Relaxed structures: FeCo3PtNi3

A uniaxial stress strained FeCo3PtNi3 along [010]. Positive strain is tensile. Indices refer to the conventional cell of the ordered crystal (Pmm2). The atoms and the rest of the lattice relaxed, so that the only stress is the imposed one.

FeCo3PtNi3 (Pmm2), spin-polarized, relaxed in PBEsol (VASP):
{"group": "Pmm2", "cell": {"a": 2.539, "b": 8.087, "c": 4.371}, "sites": [["Co", "1c", 0.5, 0, 0.4995], ["Co", "2g", 0, 0.2381, 0.3292], ["Fe", "1b", 0, 0.5, 0.0013], ["Ni", "1a", 0, 0, 0.9947], ["Ni", "2h", 0.5, 0.244, 0.8399], ["Pt", "1d", 0.5, 0.5, 0.4997]]}

FeCo3PtNi3 (Pmm2), -2.4% uniaxial strain along [010], spin-polarized, relaxed in PBEsol (VASP):
{"group": "Pmm2", "cell": {"a": 2.555, "b": 7.893, "c": 4.402}, "sites": [["Co", "1c", 0.5, 0, 0.5004], ["Co", "2g", 0, 0.2381, 0.3276], ["Fe", "1b", 0, 0.5, 0.002], ["Ni", "1a", 0, 0, 0.9942], ["Ni", "2h", 0.5, 0.2439, 0.8407], ["Pt", "1d", 0.5, 0.5, 0.5]]}

FeCo3PtNi3 (Pmm2), -1.2% uniaxial strain along [010], spin-polarized, relaxed in PBEsol (VASP):
{"group": "Pmm2", "cell": {"a": 2.547, "b": 7.99, "c": 4.386}, "sites": [["Co", "1c", 0.5, 0, 0.4999], ["Co", "2g", 0, 0.2381, 0.3284], ["Fe", "1b", 0, 0.5, 0.0017], ["Ni", "1a", 0, 0, 0.9945], ["Ni", "2h", 0.5, 0.2439, 0.8403], ["Pt", "1d", 0.5, 0.5, 0.4999]]}

FeCo3PtNi3 (Pmm2), +1.2% uniaxial strain along [010], spin-polarized, relaxed in PBEsol (VASP):
{"group": "Pmm2", "cell": {"a": 2.532, "b": 8.184, "c": 4.358}, "sites": [["Co", "1c", 0.5, 0, 0.4992], ["Co", "2g", 0, 0.2379, 0.33], ["Fe", "1b", 0, 0.5, 0.0009], ["Ni", "1a", 0, 0, 0.9949], ["Ni", "2h", 0.5, 0.244, 0.8395], ["Pt", "1d", 0.5, 0.5, 0.4993]]}

FeCo3PtNi3 (Pmm2), +2.4% uniaxial strain along [010], spin-polarized, relaxed in PBEsol (VASP):
{"group": "Pmm2", "cell": {"a": 2.526, "b": 8.281, "c": 4.345}, "sites": [["Co", "1c", 0.5, 0, 0.499], ["Co", "2g", 0, 0.2377, 0.3308], ["Fe", "1b", 0, 0.5, 0.0004], ["Ni", "1a", 0, 0, 0.995], ["Ni", "2h", 0.5, 0.244, 0.8393], ["Pt", "1d", 0.5, 0.5, 0.4989]]}

FeCo3PtNi3 (Pmm2), +2.4% uniaxial strain along [010], other dimensions held, spin-polarized, relaxed in PBEsol (VASP):
{"group": "Pmm2", "cell": {"a": 2.539, "b": 8.281, "c": 4.371}, "sites": [["Co", "1c", 0.5, 0, 0.499], ["Co", "2g", 0, 0.2378, 0.3304], ["Fe", "1b", 0, 0.5, 0.0007], ["Ni", "1a", 0, 0, 0.9951], ["Ni", "2h", 0.5, 0.244, 0.8393], ["Pt", "1d", 0.5, 0.5, 0.4992]]}
